Relaxed structures: MgScCu4

One point defect at a time was put into MgScCu4: Mg vacancy; Sc-on-Mg antisite. The perfect cell has 48 atoms. Its lattice was held, and the atoms relaxed.

MgScCu4 (F-43m), relaxed in PBEsol:
{"group": "F-43m", "cell": {"a": 6.965}, "sites": [["Cu", "16e", 0.1245, 0.1245, 0.3755], ["Mg", "4d", 0.25, 0.25, 0.75], ["Sc", "4a", 0, 0, 0]]}

A neutral Mg vacancy in MgScCu4 (F-43m), 48-atom cell, relaxed in r2SCAN:
{"group": "F-43m", "cell": {"a": 14.003}, "sites": [["Cu", "16e", 0.0624, 0.0624, 0.4376], ["Cu", "16e", 0.0627, 0.0627, 0.9373], ["Cu", "48h", 0.0611, 0.186, 0.814], ["Cu", "48h", 0.0623, 0.187, 0.313], ["Mg", "4c", 0.25, 0.25, 0.25], ["Mg", "24f", 0, 0, 0.2537], ["Sc", "16e", 0.1247, 0.1247, 0.1247], ["Sc", "16e", 0.133, 0.133, 0.633]]}

A neutral Mg vacancy in MgScCu4 (F-43m), 48-atom cell, relaxed in PBEsol:
{"group": "F-43m", "cell": {"a": 13.93}, "sites": [["Cu", "16e", 0.0624, 0.0624, 0.4376], ["Cu", "16e", 0.0626, 0.0626, 0.9374], ["Cu", "48h", 0.0612, 0.1862, 0.8138], ["Cu", "48h", 0.0623, 0.1871, 0.3129], ["Mg", "4c", 0.25, 0.25, 0.25], ["Mg", "24f", 0, 0, 0.2537], ["Sc", "16e", 0.1247, 0.1247, 0.1247], ["Sc", "16e", 0.1333, 0.1333, 0.6333]]}

A neutral Sc-on-Mg antisite in MgScCu4 (F-43m), 48-atom cell, relaxed in r2SCAN:
{"group": "F-43m", "cell": {"a": 14.003}, "sites": [["Cu", "16e", 0.0629, 0.0629, 0.9371], ["Cu", "16e", 0.063, 0.063, 0.437], ["Cu", "48h", 0.063, 0.1873, 0.3127], ["Cu", "48h", 0.0633, 0.1877, 0.8123], ["Mg", "4c", 0.25, 0.25, 0.25], ["Mg", "24f", 0, 0, 0.2482], ["Sc", "4d", 0.25, 0.25, 0.75], ["Sc", "16e", 0.1225, 0.1225, 0.6225], ["Sc", "16e", 0.1252, 0.1252, 0.1252]]}

A neutral Sc-on-Mg antisite in MgScCu4 (F-43m), 48-atom cell, relaxed in PBEsol:
{"group": "F-43m", "cell": {"a": 13.93}, "sites": [["Cu", "16e", 0.0628, 0.0628, 0.9372], ["Cu", "16e", 0.0629, 0.0629, 0.4371], ["Cu", "48h", 0.0629, 0.1873, 0.3127], ["Cu", "48h", 0.0633, 0.1878, 0.8122], ["Mg", "4c", 0.25, 0.25, 0.25], ["Mg", "24f", 0, 0, 0.2483], ["Sc", "4d", 0.25, 0.25, 0.75], ["Sc", "16e", 0.1227, 0.1227, 0.6227], ["Sc", "16e", 0.1252, 0.1252, 0.1252]]}
